Relaxed structures: Y2PdAl6

In Y2PdAl6, every Y atom was replaced by Sc, La or Lu. Each began in the structure of Y2PdAl6, and the atoms and the lattice relaxed within its symmetry.

Y2PdAl6 (P-3m1), relaxed in PBEsol (our DFT code):
{"group": "P-3m1", "cell": {"a": 5.769, "c": 5.829}, "sites": [["Al", "6i", 0.1731, 0.3461, 0.6794], ["Pd", "1a", 0, 0, 0], ["Y", "2d", "1/3", "2/3", 0.1371]]}

Y2PdAl6 (P-3m1), relaxed in OFR2 (VASP):
{"group": "P-3m1", "cell": {"a": 5.759, "c": 5.853}, "sites": [["Al", "6i", 0.1725, 0.345, 0.6783], ["Pd", "1a", 0, 0, 0], ["Y", "2d", "1/3", "2/3", 0.1355]]}

Y2PdAl6 (P-3m1), relaxed in optB88-vdW (CP2K):
{"group": "P-3m1", "cell": {"a": 5.824, "c": 5.881}, "sites": [["Al", "6i", 0.1737, 0.3474, 0.6781], ["Pd", "1a", 0, 0, 0], ["Y", "2d", "1/3", "2/3", 0.1355]]}

Sc2PdAl6 (P-3m1), relaxed in PBEsol (our DFT code):
{"group": "P-3m1", "cell": {"a": 5.594, "c": 5.776}, "sites": [["Al", "6i", 0.1737, 0.3473, 0.6829], ["Pd", "1a", 0, 0, 0], ["Sc", "2d", "1/3", "2/3", 0.1253]]}

Sc2PdAl6 (P-3m1), relaxed in OFR2 (VASP):
{"group": "P-3m1", "cell": {"a": 5.576, "c": 5.816}, "sites": [["Al", "6i", 0.1728, 0.3457, 0.6821], ["Pd", "1a", 0, 0, 0], ["Sc", "2d", "1/3", "2/3", 0.1222]]}

Sc2PdAl6 (P-3m1), relaxed in optB88-vdW (CP2K):
{"group": "P-3m1", "cell": {"a": 5.629, "c": 5.836}, "sites": [["Al", "6i", 0.1741, 0.3483, 0.682], ["Pd", "1a", 0, 0, 0], ["Sc", "2d", "1/3", "2/3", 0.1219]]}

La2PdAl6 (P-3m1), relaxed in OFR2 (VASP):
{"group": "P-3m1", "cell": {"a": 6.036, "c": 5.793}, "sites": [["Al", "6i", 0.1706, 0.3413, 0.6801], ["La", "2d", "1/3", "2/3", 0.1645], ["Pd", "1a", 0, 0, 0]]}

La2PdAl6 (P-3m1), relaxed in optB88-vdW (CP2K):
{"group": "P-3m1", "cell": {"a": 6.106, "c": 5.899}, "sites": [["Al", "6i", 0.1708, 0.3416, 0.6775], ["La", "2d", "1/3", "2/3", 0.1547], ["Pd", "1a", 0, 0, 0]]}

Lu2PdAl6 (P-3m1), relaxed in PBEsol (our DFT code):
{"group": "P-3m1", "cell": {"a": 5.678, "c": 5.814}, "sites": [["Al", "6i", 0.1735, 0.3471, 0.6804], ["Lu", "2d", "1/3", "2/3", 0.1312], ["Pd", "1a", 0, 0, 0]]}

Lu2PdAl6 (P-3m1), relaxed in OFR2 (VASP):
{"group": "P-3m1", "cell": {"a": 5.663, "c": 5.838}, "sites": [["Al", "6i", 0.1729, 0.3458, 0.6795], ["Lu", "2d", "1/3", "2/3", 0.1292], ["Pd", "1a", 0, 0, 0]]}

Sc2PdAl6 (P-3m1), held on the lattice of Y2PdAl6, relaxed in r2SCAN (our DFT code):
{"group": "P-3m1", "cell": {"a": 5.79, "c": 5.879}, "sites": [["Al", "6i", 0.173, 0.3461, 0.684], ["Pd", "1a", 0, 0, 0], ["Sc", "2d", "1/3", "2/3", 0.1267]]}

Sc2PdAl6 (P-3m1), held on the lattice of Y2PdAl6, relaxed in PBEsol (our DFT code):
{"group": "P-3m1", "cell": {"a": 5.769, "c": 5.829}, "sites": [["Al", "6i", 0.1738, 0.3475, 0.6853], ["Pd", "1a", 0, 0, 0], ["Sc", "2d", "1/3", "2/3", 0.1277]]}

Sc2PdAl6 (P-3m1), held on the lattice of Y2PdAl6, relaxed in OFR2 (VASP):
{"group": "P-3m1", "cell": {"a": 5.759, "c": 5.853}, "sites": [["Al", "6i", 0.173, 0.346, 0.6843], ["Pd", "1a", 0, 0, 0], ["Sc", "2d", "1/3", "2/3", 0.1251]]}

Sc2PdAl6 (P-3m1), held on the lattice of Y2PdAl6, relaxed in optB88-vdW (CP2K):
{"group": "P-3m1", "cell": {"a": 5.825, "c": 5.881}, "sites": [["Al", "6i", 0.1746, 0.3492, 0.6848], ["Pd", "1a", 0, 0, 0], ["Sc", "2d", "1/3", "2/3", 0.1256]]}
